Relaxed structures: Ag2O

In Ag2O, one O atom in 8 was replaced by N, F or P. All runs used one cell of 24 atoms, in which the atoms and the lattice relaxed.

N substituting for O in Ag2O (Pn-3m), 1 in 8, relaxed in r2SCAN (VASP):
{"group": "I-43m", "cell": {"a": 9.478}, "sites": [["Ag", "8c", 0.1219, 0.1219, 0.8781], ["Ag", "24g", 0.1251, 0.3744, 0.6256], ["N", "2a", 0, 0, 0], ["O", "6b", 0, 0, 0.5], ["O", "8c", 0.2477, 0.2477, 0.7523]]}

F substituting for O in Ag2O (Pn-3m), 1 in 8, relaxed in r2SCAN (VASP):
{"group": "I-43m", "cell": {"a": 9.604}, "sites": [["Ag", "8c", 0.133, 0.133, 0.867], ["Ag", "24g", 0.1166, 0.1166, 0.3636], ["F", "2a", 0, 0, 0], ["O", "6b", 0, 0, 0.5], ["O", "8c", 0.24, 0.24, 0.24]]}

P substituting for O in Ag2O (Pn-3m), 1 in 8, relaxed in r2SCAN (VASP):
{"group": "I-43m", "cell": {"a": 9.643}, "sites": [["Ag", "8c", 0.137, 0.137, 0.863], ["Ag", "24g", 0.1184, 0.1184, 0.3675], ["O", "6b", 0, 0, 0.5], ["O", "8c", 0.2379, 0.2379, 0.2379], ["P", "2a", 0, 0, 0]]}
